Relaxed structures: InGa2AlAs4

A uniaxial stress strained InGa2AlAs4 along [010]. Positive strain is tensile. Indices refer to the conventional cell of the ordered crystal (Pm). The atoms and the rest of the lattice relaxed, so that the only stress is the imposed one.

InGa2AlAs4 (Pm), relaxed in PBEsol (VASP):
{"group": "Pm", "cell": {"a": 5.758, "b": 4.08, "c": 8.178, "beta": 90.04}, "sites": [["Al", "1a", 0.9995, 0, 0.0072], ["As", "1a", 0.22, 0, 0.7493], ["As", "1a", 0.2583, 0, 0.2497], ["As", "1b", 0.7596, 0.5, 0.0134], ["As", "1b", 0.7602, 0.5, 0.488], ["Ga", "1a", 0.0009, 0, 0.4912], ["Ga", "1b", 0.5014, 0.5, 0.251], ["In", "1b", 0.5001, 0.5, 0.7502]]}

InGa2AlAs4 (Pm), +0.8% uniaxial strain along [010], relaxed in PBEsol (VASP):
{"group": "Pm", "cell": {"a": 5.735, "b": 4.112, "c": 8.177, "beta": 90.04}, "sites": [["Al", "1a", 0.9989, 0, 0.0072], ["As", "1a", 0.2206, 0, 0.7494], ["As", "1a", 0.2588, 0, 0.2496], ["As", "1b", 0.7603, 0.5, 0.0133], ["As", "1b", 0.7608, 0.5, 0.4881], ["Ga", "1a", 0.0003, 0, 0.4912], ["Ga", "1b", 0.501, 0.5, 0.251], ["In", "1b", 0.4992, 0.5, 0.7502]]}

InGa2AlAs4 (Pm), +1.6% uniaxial strain along [010], relaxed in PBEsol (VASP):
{"group": "Pm", "cell": {"a": 5.713, "b": 4.145, "c": 8.176, "beta": 90.05}, "sites": [["Al", "1a", 0.9983, 0, 0.0072], ["As", "1a", 0.2211, 0, 0.7494], ["As", "1a", 0.2594, 0, 0.2496], ["As", "1b", 0.7611, 0.5, 0.0132], ["As", "1b", 0.7613, 0.5, 0.4881], ["Ga", "1a", 0.9998, 0, 0.4912], ["Ga", "1b", 0.5006, 0.5, 0.251], ["In", "1b", 0.4984, 0.5, 0.7502]]}

InGa2AlAs4 (Pm), +2.4% uniaxial strain along [010], relaxed in PBEsol (VASP):
{"group": "Pm", "cell": {"a": 5.69, "b": 4.177, "c": 8.175, "beta": 90.05}, "sites": [["Al", "1a", 0.9977, 0, 0.0073], ["As", "1a", 0.2216, 0, 0.7495], ["As", "1a", 0.2599, 0, 0.2496], ["As", "1b", 0.7618, 0.5, 0.0131], ["As", "1b", 0.7619, 0.5, 0.4882], ["Ga", "1a", 0.9993, 0, 0.4912], ["Ga", "1b", 0.5002, 0.5, 0.251], ["In", "1b", 0.4975, 0.5, 0.7502]]}

InGa2AlAs4 (Pm), +2.4% uniaxial strain along [010], other dimensions held, relaxed in PBEsol (VASP):
{"group": "Pm", "cell": {"a": 5.758, "b": 4.177, "c": 8.178, "beta": 90.04}, "sites": [["Al", "1a", 0.9977, 0, 0.0073], ["As", "1a", 0.222, 0, 0.7496], ["As", "1a", 0.2597, 0, 0.2496], ["As", "1b", 0.7615, 0.5, 0.013], ["As", "1b", 0.7617, 0.5, 0.4882], ["Ga", "1a", 0.9994, 0, 0.4913], ["Ga", "1b", 0.5006, 0.5, 0.2509], ["In", "1b", 0.4974, 0.5, 0.7501]]}
